Orthorhombic SrEuAu2P2 from first principles

This crystal was derived from SrAuP (P63/mmc) by replacing 50% of the Sr by Ca in an ordered pattern, then replacing Ca by Eu.

PBEsol: plane-wave DFT (our DFT code), gave the structure
HSE06: hybrid DFT (our DFT code), at the PBEsol geometry

Computing times, on virtual CPUs of a shared AMD EPYC server
Method | k-points | One run
PBEsol (our DFT code) | 7×7×7 | 2.9 min on 2 CPUs
r2SCAN (VASP) | 7×7×7 | not given
HSE06 (our DFT code) | 7×7×7 | 3.7 min on 16 CPUs
One run is the wall time to compute the 12-atom cell from scratch, at fixed geometry with those k-points, plus any analysis of its bands, orbitals and charges, which differs between methods.

The formation energy's elemental references include orthorhombic P. PBEsol: Without U the 4f levels lie too near the Fermi level. HSE06: An open 4f shell can settle in one of several states, which need not be the lowest. HSE06 tends to make a metal's bands too wide and its moments too large, so a GGA is often nearer to measurement. The density of states is a broadened average over interpolated bands, and can be 20% or more from the value at the Fermi level itself. Bulk SrEuAu2P2 was computed with parallel spins. At its relaxed geometry under PBEsol, the lower of two antiparallel starts ends within 15 meV per magnetic atom, so the true order is left open.

{"space_group": "Imm2 (No. 44)", "abc_angstrom": [4.262, 16.556, 7.399], "angles": [90, 90, 90], "sites": [["P", "2b", 0.5, 0, 0.164], ["P", "2a", 0, 0, 0.6681], ["P", "4d", 0, 0.2551, 0.3349], ["Eu", "4d", 0, 0.1248, 0.9988], ["Sr", "4d", 0, 0.375, 0.9999], ["Au", "4d", 0, 0.2507, 0.6674], ["Au", "2a", 0, 0, 0.3321], ["Au", "2b", 0, 0.5, 0.3337]]}

Formation energy (eV/atom): PBEsol gives −0.971
Spin moment per atom (μB): PBEsol gives 1.17, HSE06 gives 1.17
Volume per atom (Å³): PBEsol gives 21.75
Density of states within 0.4 eV of E_F (states/eV per atom): PBEsol gives 1.28, HSE06 gives 0.11

It has no band gap in PBEsol, and the states at the Fermi level are mainly Eu f. It has none in HSE06 either.

At 0 K, the machine-learned potential PET-OMat-S finds no imaginary vibration in a supercell of 24 atoms.